Relaxed structures: GeTe

One point defect at a time was put into strained GeTe: Te vacancy; Ge-on-Te antisite. The perfect cell has 32 atoms. Its lattice was held, and the atoms relaxed.

GeTe (Cm), under -1.6% of biaxial strain in the (10-10) plane, relaxed in PBEsol (GPAW):
{"group": "Cm", "cell": {"a": 7.22, "b": 4.09, "c": 4.272, "beta": 124.9}, "sites": [["Ge", "2a", 0.4796, 0.5, 0.9765], ["Te", "2a", 0.4994, 0, 0.5445]]}

A neutral Te vacancy in GeTe (Cm), under -1.6% of biaxial strain in the (10-10) plane, 32-atom cell, relaxed in PBEsol (GPAW):
31
Lattice="-8.1791 -3.3621 4.8772 -8.1791 3.3621 -4.8772 0 -10.2788 -0.1377" pbc="T T T"
Ge -8.179 3.246 -4.747
Ge -10.262 -0.068 -3.572
Ge -6.096 -0.068 -3.572
Ge -8.179 -3.489 -2.562
Te -8.179 1.58 -2.488
Ge -12.261 -3.561 -2.375
Ge -4.097 -3.561 -2.375
Te -10.199 -1.879 -1.361
Te -6.16 -1.879 -1.361
Ge -10.23 -6.974 -1.164
Ge -6.128 -6.974 -1.164
Te -12.358 -5.317 -0.16
Te -8.179 -5.274 -0.157
Te -4 -5.317 -0.16
Ge -12.257 -10.304 -0.092
Ge -4.101 -10.304 -0.092
Ge -8.179 -0.096 0.127
Te -14.325 -8.695 0.99
Te -2.033 -8.695 0.99
Te -10.242 -8.721 1.058
Te -6.117 -8.721 1.058
Ge -10.411 -3.58 1.198
Ge -5.947 -3.58 1.198
Ge -8.179 -6.73 2.277
Te -8.179 -1.869 2.329
Te -12.289 -1.809 2.32
Te -4.07 -1.809 2.32
Te -10.222 -5.237 3.489
Te -6.136 -5.237 3.489
Ge -9.615 -10.245 3.819
Ge -6.743 -10.245 3.819

A neutral Ge-on-Te antisite in GeTe (Cm), under -1.6% of biaxial strain in the (10-10) plane, 32-atom cell, relaxed in PBEsol (GPAW):
32
Lattice="-8.1791 -3.3621 4.8772 -8.1791 3.3621 -4.8772 0 -10.2788 -0.1377" pbc="T T T"
Ge -8.179 -6.971 -4.929
Ge -8.179 -1.871 -4.905
Ge -10.178 -0.165 -3.661
Ge -6.18 -0.165 -3.661
Te -8.179 1.526 -2.569
Ge -8.179 -3.49 -2.525
Ge -12.28 -3.528 -2.415
Ge -4.079 -3.528 -2.415
Te -10.228 -1.897 -1.383
Te -6.13 -1.897 -1.383
Ge -10.2 -6.941 -1.235
Ge -6.158 -6.941 -1.235
Ge -14.52 -6.74 -1.08
Ge -1.838 -6.74 -1.08
Te -12.279 -5.314 -0.188
Te -8.179 -5.309 -0.217
Te -4.079 -5.314 -0.188
Ge -8.179 -10.343 -0.039
Ge -12.254 -0.088 0.092
Ge -4.104 -0.088 0.092
Te -14.304 -8.693 0.982
Te -10.212 -8.713 1.017
Te -6.147 -8.713 1.017
Te -2.054 -8.693 0.982
Ge -10.222 -3.455 1.268
Ge -6.136 -3.455 1.268
Te -12.264 -1.85 2.304
Te -8.179 -1.815 2.336
Te -4.094 -1.85 2.304
Ge -8.179 -7.068 2.724
Te -10.202 -5.26 3.497
Te -6.156 -5.26 3.497
